Relaxed structures: Ca2F3Cl

Films of Ca2F3Cl with (11-20) faces were cut to different thicknesses. Each has the bulk's composition, and bare surfaces. Indices refer to the conventional cell of the ordered crystal (R3m). The in-plane lattice was held at the bulk's, and all atoms relaxed.

Ca2F3Cl (R3m), relaxed in PBE (Quantum ESPRESSO):
{"group": "R3m", "cell": {"a": 3.895, "c": 23.807}, "sites": [["Ca", "3a", 0, 0, 0.5254], ["Ca", "3a", 0, 0, 0.9937], ["Cl", "3a", 0, 0, 0.1233], ["F", "3a", 0, 0, 0.3507], ["F", "3a", 0, 0, 0.6201], ["F", "3a", 0, 0, 0.8869]]}

The (11-20) surface of Ca2F3Cl (R3m), 3.9 Å film, relaxed in PBE (Quantum ESPRESSO):
12
Lattice="8.2478 0.0066 0 -1.8447 6.4893 0 0 0 14.9524" pbc="T T F"
F 6.824 0.846 6.297
Cl 1.932 4.278 6.321
F -1.144 5.148 6.4
F 4.853 2.567 6.627
Ca 4.67 0.336 6.731
Ca 7.12 3.071 6.984
Ca 6.198 6.316 7.969
Ca 3.748 3.581 8.221
F 3.931 5.811 8.325
Cl 2.854 1.033 8.632
F -0.221 1.904 8.553
F 5.901 4.091 8.655

The (11-20) surface of Ca2F3Cl (R3m), 5.9 Å film, relaxed in PBE (Quantum ESPRESSO):
18
Lattice="8.2478 0.0066 0 -1.8447 6.4893 0 0 0 16.9047" pbc="T T F"
F 6.825 0.935 6.075
Cl 2.031 4.241 6.277
Ca 4.817 0.267 6.55
F -1.14 5.282 6.594
F 4.745 2.473 6.651
Ca 7.002 3.124 6.66
Cl 2.8 0.784 8.452
F -0.327 2.11 8.452
Ca 3.642 3.458 8.452
F 5.857 3.976 8.452
F 3.955 5.963 8.452
Ca 6.432 6.293 8.452
Ca 7.002 3.124 10.245
F 4.745 2.473 10.254
F -1.14 5.282 10.311
Ca 4.817 0.267 10.355
Cl 2.031 4.241 10.628
F 6.825 0.935 10.83

The (11-20) surface of Ca2F3Cl (R3m), 7.8 Å film, relaxed in PBE (Quantum ESPRESSO):
24
Lattice="8.2478 0.0066 0 -1.8447 6.4893 0 0 0 18.8571" pbc="T T F"
Cl 2.039 4.228 6.113
F 6.902 0.862 6.493
Ca 4.775 0.248 6.601
F 4.831 2.49 6.589
F -1.174 5.286 6.604
Ca 7.079 3.163 6.835
Ca 3.667 3.457 8.298
Ca 6.254 6.413 8.329
Cl 2.8 0.823 8.41
F 3.754 5.753 8.417
F -0.128 2.285 8.561
F 5.868 3.973 8.602
F 6.791 0.729 10.255
F -1.05 5.53 10.296
F 4.676 2.509 10.44
Cl 1.878 4.067 10.447
Ca 7.177 3.169 10.528
Ca 4.59 0.213 10.559
Ca 6.156 6.407 12.022
F -0.252 2.042 12.253
Ca 3.853 3.493 12.256
F 3.909 5.735 12.268
F 5.979 4.107 12.364
Cl 2.961 0.984 12.744
